Computed properties of Ga5PBi3Sb (R3m)

Ga5PBi3Sb was derived from B5PAs3Sb (R3m; itself made from BAs by substitution) by replacing B by Ga, then replacing As by Bi.

r2SCAN: meta-GGA DFT (our DFT code), gave the structure
PBEsol: plane-wave DFT (our DFT code), relaxed for itself
PET-OMAD-S: machine-learned potential, relaxed for itself
N12: plane-wave DFT (VASP), relaxed for itself

Computing times, on virtual CPUs of a shared AMD EPYC server
Method | k-points | One run
r2SCAN (our DFT code) | 8×8×8 | 3.9 min on 1 CPU
PBEsol (our DFT code) | 8×8×8 | 2.7 min on 1 CPU
N12 (VASP) | 8×8×8 | not given
r2SCAN+SOC (our DFT code) | 8×8×8 | 2.6 min on 4 CPUs
HSE06 (our DFT code) | 8×8×8 | 95 s on 16 CPUs
HSE12s (our DFT code) | 8×8×8 | 98 s on 16 CPUs
PET-OMAD-S | n/a | under 1 s on 1 CPU
One run is the wall time to compute the 10-atom cell from scratch, at fixed geometry with those k-points, plus any analysis of its bands, orbitals and charges, which differs between methods.

The formation energy's elemental references include orthorhombic P. N12 is a nonseparable gradient functional of the Minnesota family, fitted to molecules and solids. The density of states is a broadened average over interpolated bands, and can be 20% or more from the value at the Fermi level itself.

The crystal is trigonal (R3m). Its primitive cell in POSCAR format:
Ga5PBi3Sb
1.0
-2.1692 -3.7571 0
-2.1692 3.7571 0
2.1692 1.2524 -17.7303
Ga P Bi Sb
5 1 3 1
Direct
0.1109 0.0554 0.1663
0.8902 0.4451 0.3353
0.6971 0.8485 0.5456
0.4969 0.2485 0.7454
0.3038 0.6519 0.9556
0.8013 0.4007 0.202
0.0073 0.0037 0.011
0.5944 0.7972 0.3916
0.201 0.6005 0.8014
0.3972 0.1986 0.5957

Property | Method and value
Formation energy (eV/atom) | r2SCAN gives −0.085, PBEsol gives 0.000, PET-OMAD-S gives −0.004, N12 gives 0.008
Volume per atom (Å³) | r2SCAN gives 28.90, PBEsol gives 28.62, PET-OMAD-S gives 28.51, N12 gives 28.95
Bulk modulus (GPa) | PET-OMAD-S gives 46
Density of states at E_F (states/eV per atom) | r2SCAN gives 0.07, PBEsol gives 0.12, N12 gives 0.12
Highest phonon at Γ (cm⁻¹) | r2SCAN gives 327, PBEsol gives 322, PET-OMAD-S gives 322

It has no band gap in r2SCAN. It has none in HSE06 or HSE12s either.

At 0 K, r2SCAN finds no imaginary vibration at the zone centre.